Relaxed structures: Mo2CoB2

The outermost plane of Co on both faces of a (100) film of Mo2CoB2 was replaced by Fe, Ni or Rh. The film has 35 atoms in its cell. They relaxed, at the in-plane lattice that an earlier step gave it.

A (100) film of Mo2CoB2, about 11 Å thick, relaxed in PBEsol:
35
Lattice="4.5187 0 0 0 7.0481 0 0 0 22.4355" pbc="T T F"
Co 0 0 6.553
Mo 2.259 1.481 6.609
B 0.928 3.524 6.61
B 3.59 3.524 6.61
Mo 2.259 5.567 6.609
B 1.344 0 8.038
B 3.174 0 8.038
Mo 0 2.073 8.032
Mo 0 4.975 8.032
Co 2.259 3.524 8.162
Co 0 0 9.632
Mo 2.259 1.413 9.653
B 0.914 3.524 9.656
B 3.605 3.524 9.656
Mo 2.259 5.635 9.653
B 1.315 0 11.218
B 3.203 0 11.218
Mo 0 2.098 11.218
Co 2.259 3.524 11.218
Mo 0 4.95 11.218
Co 0 0 12.804
Mo 2.259 1.413 12.782
B 0.914 3.524 12.779
B 3.605 3.524 12.779
Mo 2.259 5.635 12.782
Co 2.259 3.524 14.274
B 1.344 0 14.398
B 3.174 0 14.398
Mo 0 2.073 14.404
Mo 0 4.975 14.404
Mo 2.259 1.481 15.826
B 0.928 3.524 15.825
B 3.59 3.524 15.825
Mo 2.259 5.567 15.826
Co 0 0 15.882

A (100) film of Mo2CoB2, about 11 Å thick, relaxed in r2SCAN:
35
Lattice="4.5187 0 0 0 7.0481 0 0 0 22.4355" pbc="T T F"
Co 0 0 6.524
Mo 2.259 1.482 6.577
B 0.923 3.524 6.582
B 3.596 3.524 6.582
Mo 2.259 5.566 6.577
B 1.347 0 8.016
B 3.172 0 8.016
Mo 0 2.071 8.004
Mo 0 4.977 8.004
Co 2.259 3.524 8.145
Co 0 0 9.62
Mo 2.259 1.414 9.644
B 0.915 3.524 9.645
B 3.604 3.524 9.645
Mo 2.259 5.634 9.644
B 1.313 0 11.218
B 3.206 0 11.218
Mo 0 2.097 11.218
Co 2.259 3.524 11.218
Mo 0 4.951 11.218
Co 0 0 12.815
Mo 2.259 1.414 12.791
B 0.915 3.524 12.79
B 3.604 3.524 12.79
Mo 2.259 5.634 12.791
Co 2.259 3.524 14.291
B 1.347 0 14.419
B 3.172 0 14.419
Mo 0 2.071 14.431
Mo 0 4.977 14.431
Co 0 0 15.911
Mo 2.259 1.482 15.859
B 0.923 3.524 15.854
B 3.596 3.524 15.854
Mo 2.259 5.566 15.859

A (100) film of Mo2CoB2, about 11 Å thick, with Fe for the outermost Co, spin-polarized, relaxed in PBEsol:
35
Lattice="4.5187 0 0 0 7.0481 0 0 0 22.3293" pbc="T T F"
Fe 0 0 6.338
Mo 2.259 1.47 6.555
B 0.915 3.524 6.553
B 3.603 3.524 6.553
Mo 2.259 5.578 6.555
B 1.34 0 7.987
B 3.179 0 7.987
Mo 0 2.083 7.997
Mo 0 4.965 7.997
Co 2.259 3.524 8.097
Co 0 0 9.561
Mo 2.259 1.408 9.603
B 0.917 3.524 9.605
B 3.601 3.524 9.605
Mo 2.259 5.64 9.603
B 1.305 0 11.165
B 3.214 0 11.165
Mo 0 2.099 11.165
Co 2.259 3.524 11.165
Mo 0 4.949 11.165
Mo 2.259 1.408 12.727
B 0.917 3.524 12.724
B 3.601 3.524 12.724
Mo 2.259 5.64 12.727
Co 0 0 12.769
Co 2.259 3.524 14.233
B 1.34 0 14.343
B 3.179 0 14.343
Mo 0 2.083 14.332
Mo 0 4.965 14.332
Mo 2.259 1.47 15.774
B 0.915 3.524 15.776
B 3.603 3.524 15.776
Mo 2.259 5.578 15.774
Fe 0 0 15.991

A (100) film of Mo2CoB2, about 11 Å thick, with Fe for the outermost Co, spin-polarized, relaxed in r2SCAN (doubtful):
35
Lattice="4.5187 0 0 0 7.0481 0 0 0 22.3293" pbc="T T F"
Fe 0 0 6.123
Mo 2.259 1.485 6.522
B 0.916 3.524 6.533
B 3.603 3.524 6.533
Mo 2.259 5.563 6.522
B 1.341 0 7.951
B 3.178 0 7.951
Mo 0 2.087 7.993
Mo 0 4.961 7.993
Co 2.259 3.524 8.089
Co 0 0 9.528
Mo 2.259 1.401 9.598
B 0.915 3.524 9.6
B 3.604 3.524 9.6
Mo 2.259 5.647 9.598
B 1.296 0 11.165
B 3.223 0 11.165
Mo 0 2.096 11.165
Co 2.259 3.524 11.165
Mo 0 4.952 11.165
Mo 2.259 1.401 12.731
B 0.915 3.524 12.729
B 3.604 3.524 12.729
Mo 2.259 5.647 12.731
Co 0 0 12.802
Co 2.259 3.524 14.24
Mo 0 2.087 14.336
Mo 0 4.961 14.336
B 1.341 0 14.378
B 3.178 0 14.378
Mo 2.259 1.485 15.807
B 0.916 3.524 15.796
B 3.603 3.524 15.796
Mo 2.259 5.563 15.807
Fe 0 0 16.206

A (100) film of Mo2CoB2, about 11 Å thick, with Ni for the outermost Co, relaxed in PBEsol:
35
Lattice="4.5187 0 0 0 7.0481 0 0 0 22.3293" pbc="T T F"
Ni 0 0 6.463
Mo 2.259 1.5 6.551
B 0.91 3.524 6.557
B 3.609 3.524 6.557
Mo 2.259 5.548 6.551
B 1.349 0 7.965
B 3.169 0 7.965
Mo 0 2.088 8.011
Mo 0 4.96 8.011
Co 2.259 3.524 8.1
Co 0 0 9.549
Mo 2.259 1.402 9.606
B 0.915 3.524 9.608
B 3.604 3.524 9.608
Mo 2.259 5.646 9.606
B 1.298 0 11.165
B 3.221 0 11.165
Mo 0 2.095 11.165
Co 2.259 3.524 11.165
Mo 0 4.953 11.165
Mo 2.259 1.402 12.724
B 0.915 3.524 12.721
B 3.604 3.524 12.721
Mo 2.259 5.646 12.724
Co 0 0 12.78
Co 2.259 3.524 14.23
Mo 0 2.088 14.319
Mo 0 4.96 14.319
B 1.349 0 14.365
B 3.169 0 14.365
Mo 2.259 1.5 15.778
B 0.91 3.524 15.772
B 3.609 3.524 15.772
Mo 2.259 5.548 15.778
Ni 0 0 15.866

A (100) film of Mo2CoB2, about 11 Å thick, with Ni for the outermost Co, relaxed in r2SCAN:
35
Lattice="4.5187 0 0 0 7.0481 0 0 0 22.3293" pbc="T T F"
Ni 0 0 6.434
Mo 2.259 1.501 6.518
B 0.905 3.524 6.529
B 3.614 3.524 6.529
Mo 2.259 5.547 6.518
B 1.352 0 7.943
B 3.167 0 7.943
Mo 0 2.086 7.986
Mo 0 4.962 7.986
Co 2.259 3.524 8.081
Co 0 0 9.537
Mo 2.259 1.404 9.597
B 0.915 3.524 9.597
B 3.603 3.524 9.597
Mo 2.259 5.645 9.597
B 1.296 0 11.165
B 3.223 0 11.165
Mo 0 2.095 11.165
Co 2.259 3.524 11.165
Mo 0 4.953 11.165
Mo 2.259 1.404 12.733
B 0.915 3.524 12.732
B 3.603 3.524 12.732
Mo 2.259 5.645 12.733
Co 0 0 12.792
Co 2.259 3.524 14.248
Mo 0 2.086 14.343
Mo 0 4.962 14.343
B 1.352 0 14.387
B 3.167 0 14.387
Mo 2.259 1.501 15.811
B 0.905 3.524 15.8
B 3.614 3.524 15.8
Mo 2.259 5.547 15.811
Ni 0 0 15.896

A (100) film of Mo2CoB2, about 11 Å thick, with Rh for the outermost Co, relaxed in PBEsol:
35
Lattice="4.5187 0 0 0 7.0481 0 0 0 22.3293" pbc="T T F"
Rh 0 0 6.29
Mo 2.259 1.559 6.539
Mo 2.259 5.489 6.539
B 0.91 3.524 6.552
B 3.608 3.524 6.552
B 1.343 0 7.956
B 3.176 0 7.956
Mo 0 2.087 8.013
Mo 0 4.961 8.013
Co 2.259 3.524 8.119
Co 0 0 9.566
Mo 2.259 1.402 9.599
B 0.915 3.524 9.61
B 3.604 3.524 9.61
Mo 2.259 5.646 9.599
B 1.305 0 11.165
B 3.214 0 11.165
Mo 0 2.094 11.165
Co 2.259 3.524 11.165
Mo 0 4.954 11.165
Mo 2.259 1.402 12.731
B 0.915 3.524 12.72
B 3.604 3.524 12.72
Mo 2.259 5.646 12.731
Co 0 0 12.764
Co 2.259 3.524 14.21
Mo 0 2.087 14.317
Mo 0 4.961 14.317
B 1.343 0 14.373
B 3.176 0 14.373
Mo 2.259 1.559 15.79
B 0.91 3.524 15.778
B 3.608 3.524 15.778
Mo 2.259 5.489 15.79
Rh 0 0 16.039

A (100) film of Mo2CoB2, about 11 Å thick, with Rh for the outermost Co, relaxed in r2SCAN:
35
Lattice="4.5187 0 0 0 7.0481 0 0 0 22.3293" pbc="T T F"
Rh 0 0 6.246
Mo 2.259 1.572 6.507
B 0.902 3.524 6.521
B 3.617 3.524 6.521
Mo 2.259 5.476 6.507
B 1.346 0 7.931
B 3.173 0 7.931
Mo 0 2.084 7.99
Mo 0 4.964 7.99
Co 2.259 3.524 8.103
Co 0 0 9.549
Mo 2.259 1.402 9.591
B 0.915 3.524 9.598
B 3.603 3.524 9.598
Mo 2.259 5.647 9.591
B 1.299 0 11.165
B 3.22 0 11.165
Mo 0 2.093 11.165
Co 2.259 3.524 11.165
Mo 0 4.955 11.165
Mo 2.259 1.402 12.739
B 0.915 3.524 12.731
B 3.603 3.524 12.731
Mo 2.259 5.647 12.739
Co 0 0 12.78
Co 2.259 3.524 14.226
Mo 0 2.084 14.339
Mo 0 4.964 14.339
B 1.346 0 14.398
B 3.173 0 14.398
Mo 2.259 1.572 15.822
B 0.902 3.524 15.808
B 3.617 3.524 15.808
Mo 2.259 5.476 15.822
Rh 0 0 16.084
